Relaxed structures: Si2GeO6

Biaxial strain was applied to Si2GeO6 in the (001) plane. Positive strain is tensile. Indices refer to the conventional cell of the ordered crystal (C2). On the hexagonal axes of the simpler crystal in which Ge and Si aren't told apart, (001) is of the type {0001}. The atoms and the rest of the lattice relaxed, so that the only stress is the imposed one.

Si2GeO6 (C2), +0.75% biaxial strain in the (001) plane, relaxed in PBEsol (GPAW) (doubtful):
{"group": "C2", "cell": {"a": 8.723, "b": 4.961, "c": 5.506, "beta": 90.72}, "sites": [["Ge", "2b", 0, 0.5349, 0.5], ["O", "4c", 0.0619, 0.3301, 0.2594], ["O", "4c", 0.1475, 0.7459, 0.6089], ["O", "4c", 0.2116, 0.9251, 0.0581], ["Si", "4c", 0.2297, 0.2314, 0.1631]]}

Si2GeO6 (C2), +1.5% biaxial strain in the (001) plane, relaxed in PBEsol (GPAW) (doubtful):
{"group": "C2", "cell": {"a": 8.788, "b": 4.998, "c": 5.49, "beta": 90.79}, "sites": [["Ge", "2b", 0, 0.533, 0.5], ["O", "4c", 0.0638, 0.3287, 0.2612], ["O", "4c", 0.1463, 0.7428, 0.6096], ["O", "4c", 0.2122, 0.9295, 0.0555], ["Si", "4c", 0.2304, 0.2325, 0.1633]]}

Si2GeO6 (C2), +2.25% biaxial strain in the (001) plane, relaxed in PBEsol (GPAW) (doubtful):
{"group": "C2", "cell": {"a": 8.853, "b": 5.035, "c": 5.475, "beta": 90.86}, "sites": [["Ge", "2b", 0, 0.531, 0.5], ["O", "4c", 0.0657, 0.3271, 0.2631], ["O", "4c", 0.145, 0.7398, 0.6104], ["O", "4c", 0.2129, 0.934, 0.0526], ["Si", "4c", 0.2311, 0.2336, 0.1636]]}

Si2GeO6 (C2), +2.25% biaxial strain in the (001) plane, other dimensions held, relaxed in PBEsol (GPAW) (doubtful):
{"group": "C2", "cell": {"a": 8.853, "b": 5.035, "c": 5.52, "beta": 90.8}, "sites": [["Ge", "2b", 0, 0.5298, 0.5], ["O", "4c", 0.0668, 0.3268, 0.265], ["O", "4c", 0.144, 0.7384, 0.6128], ["O", "4c", 0.2129, 0.9359, 0.0506], ["Si", "4c", 0.2318, 0.2341, 0.1635]]}
